Crystal record: MnNi2Sb (P63/mmc)

This crystal was modelled from HfNi2Sb (P63/mmc) by replacing Hf by Mn.

The geometry is from PBEsol (VASP, 500 eV cutoff) under symmetry constraints. Single-point runs followed with r2SCAN (VASP) and LDA (GPAW). Values from the machine-learned potential SevenNet-0 follow a separate relaxation.

Computing times, on virtual CPUs of a shared Intel Xeon server
Method | k-points | One run
PBEsol (VASP) | 10×10×4 | not given
LDA (GPAW) | 10×10×4 | 4 min on 8 CPUs
r2SCAN (VASP) | 10×10×4 | not given
SevenNet-0 | n/a | under 1 s on 1 CPU
One run is the wall time to compute the 8-atom cell from scratch, at fixed geometry with those k-points, plus any analysis of its bands, orbitals and charges, which differs between methods.

The formation energy's elemental references include antiferromagnetic fcc Mn. The density of states is a broadened average over interpolated bands, and can be 20% or more from the value at the Fermi level itself. Bulk MnNi2Sb was computed with parallel spins. At its relaxed geometry under PBEsol, one antiparallel start ends about 95 meV per magnetic atom higher, and no other order was tried.

The crystal is hexagonal (P63/mmc). Its primitive cell in POSCAR format:
MnNi2Sb
1.0
4.1312 0 0
-2.0656 3.5777 0
0 0 7.6109
Ni Sb Mn
4 2 2
Direct
0.6667 0.3333 0.4106
0.3333 0.6667 0.5894
0.3333 0.6667 0.9106
0.6667 0.3333 0.0894
0 0 0
0 0 0.5
0.6667 0.3333 0.75
0.3333 0.6667 0.25

Property | Method and value
Formation energy (eV/atom) | PBEsol gives −0.083, SevenNet-0 gives −0.106
Spin moment per atom (μB) | PBEsol gives 1.03, r2SCAN gives 1.09, LDA gives 0.98
Volume per atom (Å³) | PBEsol gives 14.06, SevenNet-0 gives 14.74
Bulk modulus (GPa) | SevenNet-0 gives 119
Density of states at E_F (states/eV per atom) | PBEsol gives 0.61, r2SCAN gives 0.38, LDA gives 0.68

It has no band gap in PBEsol, and the states at the Fermi level are mainly Ni d and Mn d.

At 0 K, SevenNet-0 finds it unstable, with imaginary vibration in a supercell of 32 atoms (down to 26i cm⁻¹).